Relaxed structures: GaSe

Sheets with different numbers of (0001) layers were taken from layered GaSe, stacked as in the bulk. Each sheet stands free in vacuum, and its atoms and in-plane lattice relaxed.

A sheet of GaSe (P-6m2), 4 layers, relaxed in PBE+D3(BJ) (GPAW):
16
Lattice="3.7789 0 0 -1.8895 3.2727 0 0 0 41.6199" pbc="T T F"
Se 0 2.182 6.488
Ga 0 0 7.677
Ga 0 0 10.13
Se 0 2.182 11.315
Se 1.889 1.091 14.435
Ga 0 2.182 15.62
Ga 0 2.182 18.07
Se 1.889 1.091 19.255
Se 0 2.182 22.364
Ga 0 0 23.548
Ga 0 0 25.999
Se 0 2.182 27.182
Se 1.889 1.091 30.304
Ga 0 2.182 31.49
Ga 0 2.182 33.943
Se 1.889 1.091 35.132
